Relaxed structures: ScRu

The outermost plane of Sc on both faces of a (110) film of ScRu was replaced by Ti, Zr or Hf. The film has 8 atoms in its cell. They relaxed, at the in-plane lattice that an earlier step gave it.

A (110) film of ScRu, about 9 Å thick, with Zr for the outermost Sc, relaxed in PBE (VASP):
8
Lattice="3.2132 0 0 0 4.5442 0 0 0 19.7243" pbc="T T F"
Zr 1.607 0 6.469
Ru 0 2.272 6.519
Ru 0 0 8.662
Sc 1.607 2.272 8.739
Sc 1.607 0 10.986
Ru 0 2.272 11.063
Ru 0 0 13.206
Zr 1.607 2.272 13.256

A (110) film of ScRu, about 9 Å thick, with Hf for the outermost Sc, relaxed in PBE (VASP):
8
Lattice="3.2132 0 0 0 4.5442 0 0 0 19.7243" pbc="T T F"
Hf 1.607 0 6.506
Ru 0 2.272 6.504
Ru 0 0 8.662
Sc 1.607 2.272 8.733
Sc 1.607 0 10.992
Ru 0 2.272 11.063
Ru 0 0 13.22
Hf 1.607 2.272 13.218
